Relaxed structures: Nb5N6

Biaxial strain was applied to Nb5N6 in the (11-20) plane. Positive strain is tensile. The atoms and the rest of the lattice relaxed, so that the only stress is the imposed one.

Nb5N6 (P63/mcm), relaxed in r2SCAN (VASP):
{"group": "P6_3/mcm", "cell": {"a": 5.209, "c": 10.407}, "sites": [["N", "12k", 0, 0.3413, 0.6221], ["Nb", "4d", "1/3", "2/3", 0], ["Nb", "6g", 0, 0.3243, 0.25]]}

Nb5N6 (P63/mcm), -2% biaxial strain in the (11-20) plane, relaxed in r2SCAN (VASP):
{"group": "Cmcm", "cell": {"a": 8.842, "b": 5.281, "c": 10.198}, "sites": [["N", "8f", 0, 0.3399, 0.1213], ["N", "16h", 0.1686, 0.1709, 0.6213], ["Nb", "4c", 0, 0.3264, 0.75], ["Nb", "8e", 0.1693, 0.5, 0], ["Nb", "8g", 0.1622, 0.1605, 0.25]]}

Nb5N6 (P63/mcm), -2% biaxial strain in the (11-20) plane, relaxed in PBEsol (VASP):
{"group": "Cmcm", "cell": {"a": 8.79, "b": 5.252, "c": 10.102}, "sites": [["N", "8f", 0, 0.3361, 0.1217], ["N", "16h", 0.1673, 0.1702, 0.6216], ["Nb", "4c", 0, 0.3284, 0.75], ["Nb", "8e", 0.1689, 0.5, 0], ["Nb", "8g", 0.1627, 0.1596, 0.25]]}

Nb5N6 (P63/mcm), -1% biaxial strain in the (11-20) plane, relaxed in r2SCAN (VASP):
{"group": "Cmcm", "cell": {"a": 8.932, "b": 5.244, "c": 10.302}, "sites": [["N", "8f", 0, 0.3407, 0.1217], ["N", "16h", 0.1696, 0.1707, 0.6217], ["Nb", "4c", 0, 0.3252, 0.75], ["Nb", "8e", 0.168, 0.5, 0], ["Nb", "8g", 0.1622, 0.1615, 0.25]]}

Nb5N6 (P63/mcm), -1% biaxial strain in the (11-20) plane, relaxed in PBEsol (VASP):
{"group": "Cmcm", "cell": {"a": 8.88, "b": 5.214, "c": 10.205}, "sites": [["N", "8f", 0, 0.3373, 0.1221], ["N", "16h", 0.1683, 0.1696, 0.6221], ["Nb", "4c", 0, 0.3266, 0.75], ["Nb", "8e", 0.1678, 0.5, 0], ["Nb", "8g", 0.1626, 0.1613, 0.25]]}

Nb5N6 (P63/mcm), +1% biaxial strain in the (11-20) plane, relaxed in r2SCAN (VASP):
{"group": "Cmcm", "cell": {"a": 9.113, "b": 5.175, "c": 10.51}, "sites": [["N", "8f", 0, 0.3415, 0.6225], ["N", "16h", 0.1717, 0.171, 0.1225], ["Nb", "4c", 0, 0.3238, 0.25], ["Nb", "8e", 0.1651, 0.5, 0], ["Nb", "8g", 0.1622, 0.1624, 0.75]]}

Nb5N6 (P63/mcm), +1% biaxial strain in the (11-20) plane, relaxed in PBEsol (VASP):
{"group": "Cmcm", "cell": {"a": 9.059, "b": 5.144, "c": 10.411}, "sites": [["N", "8f", 0, 0.3394, 0.6229], ["N", "16h", 0.1702, 0.169, 0.123], ["Nb", "4c", 0, 0.3239, 0.25], ["Nb", "8e", 0.1655, 0.5, 0], ["Nb", "8g", 0.1625, 0.1636, 0.75]]}

Nb5N6 (P63/mcm), +2% biaxial strain in the (11-20) plane, relaxed in r2SCAN (VASP):
{"group": "Cmcm", "cell": {"a": 9.203, "b": 5.142, "c": 10.614}, "sites": [["N", "8f", 0, 0.3413, 0.6229], ["N", "16h", 0.1727, 0.1717, 0.1229], ["Nb", "4c", 0, 0.3241, 0.25], ["Nb", "8e", 0.1633, 0.5, 0], ["Nb", "8g", 0.1622, 0.1619, 0.75]]}

Nb5N6 (P63/mcm), +2% biaxial strain in the (11-20) plane, relaxed in PBEsol (VASP):
{"group": "Cmcm", "cell": {"a": 9.149, "b": 5.111, "c": 10.515}, "sites": [["N", "8f", 0, 0.3403, 0.6233], ["N", "16h", 0.1711, 0.1691, 0.1234], ["Nb", "4c", 0, 0.3231, 0.25], ["Nb", "8e", 0.1644, 0.5, 0], ["Nb", "8g", 0.1625, 0.1642, 0.75]]}

Nb5N6 (P63/mcm), +2% biaxial strain in the (11-20) plane, other dimensions held, relaxed in r2SCAN (VASP):
{"group": "Cmcm", "cell": {"a": 9.203, "b": 5.209, "c": 10.614}, "sites": [["N", "8f", 0, 0.3432, 0.623], ["N", "16h", 0.173, 0.1726, 0.123], ["Nb", "4c", 0, 0.3241, 0.25], ["Nb", "8e", 0.1646, 0.5, 0], ["Nb", "8g", 0.162, 0.1614, 0.75]]}

Nb5N6 (P63/mcm), +2% biaxial strain in the (11-20) plane, other dimensions held, relaxed in PBEsol (VASP):
{"group": "Cmcm", "cell": {"a": 9.149, "b": 5.178, "c": 10.515}, "sites": [["N", "8f", 0, 0.3415, 0.6235], ["N", "16h", 0.1714, 0.1704, 0.1235], ["Nb", "4c", 0, 0.3238, 0.25], ["Nb", "8e", 0.1652, 0.5, 0], ["Nb", "8g", 0.1623, 0.1631, 0.75]]}
